Relaxed structures: Ho3ScN4

One point defect at a time was put into Ho3ScN4: N vacancy (next to 6 Ho); Sc-on-Ho antisite; H interstitial. The perfect cell has 32 atoms. Its lattice was held, and the atoms relaxed.

A neutral N vacancy (next to 6 Ho) in Ho3ScN4 (Pm-3m), 32-atom cell, spin-polarized, not the ground state, relaxed in PBEsol (doubtful: the run may have ended in a false, metastable or unconverged electronic or spin state):
{"group": "Im-3m", "cell": {"a": 9.452}, "sites": [["Ho", "12d", 0, 0.25, 0.5], ["Ho", "12e", 0, 0, 0.256], ["N", "6b", 0, 0, 0.5], ["N", "24h", 0, 0.2491, 0.2491], ["Sc", "8c", 0.25, 0.25, 0.25]]}
